Computed properties of TaNbWVO8 (Pm)

This crystal was derived from Nb2WVO8 (P2/m; itself made from NbO2 by substitution) by replacing 50% of the Nb by Ta in an ordered pattern.

Structure relaxed by LDA in our DFT code. Also run on that structure: r2SCAN (our DFT code) and PBEsol (VASP). Relaxed separately: the machine-learned potential SevenNet-l3i5.

Computing times, on virtual CPUs of a shared Intel Xeon (Granite Rapids) server
Method | k-points | One run
LDA (our DFT code) | 7×11×3 | 2.2 min on 4 CPUs
PBEsol (VASP) | 7×11×3 | not given
r2SCAN (our DFT code) | 7×11×3 | 5.1 min on 2 CPUs
SevenNet-l3i5 | n/a | under 1 s on 1 CPU
One run is the wall time to compute the 12-atom cell from scratch, at fixed geometry with those k-points, plus any analysis of its bands, orbitals and charges, which differs between methods.

The density of states is a broadened average over interpolated bands, and can be 20% or more from the value at the Fermi level itself. LDA often misses the gap of magnetic compounds like this one. Bulk TaNbWVO8 was computed with parallel spins. At its relaxed geometry under LDA, the lower of two antiparallel starts ends within 15 meV per magnetic atom, so the true order is left open.

The crystal is monoclinic (Pm). Its primitive cell in extended XYZ format, in Å:
12
Lattice="-4.7902 0 -0.0138 0 -2.8195 0 0.0278 0 9.5833" pbc="T T T"
O -1.363 0 3.393
O -0.918 -1.41 0.966
O -3.39 0 1.347
O -3.762 -1.41 3.756
O -1.336 0 8.246
O -1.032 -1.41 5.769
O -3.445 0 6.159
O -3.826 -1.41 8.646
V 0.024 0 9.565
Ta -2.338 -1.41 2.283
Nb -2.409 -1.41 7.29
W -4.765 0 4.788

Formation energy (eV/atom): LDA gives −2.697
Spin moment per atom (μB): LDA gives 0.12, r2SCAN gives 0.23, PBEsol gives 0.00
Volume per atom (Å³): LDA gives 10.79, SevenNet-l3i5 gives 12.14
Density of states within 0.4 eV of E_F (states/eV per atom): LDA gives 0.51, r2SCAN gives 0.38, PBEsol gives 0.61

It has no band gap in LDA.

At 0 K, SevenNet-l3i5 finds it unstable, with imaginary vibration at the zone centre (down to 107i cm⁻¹).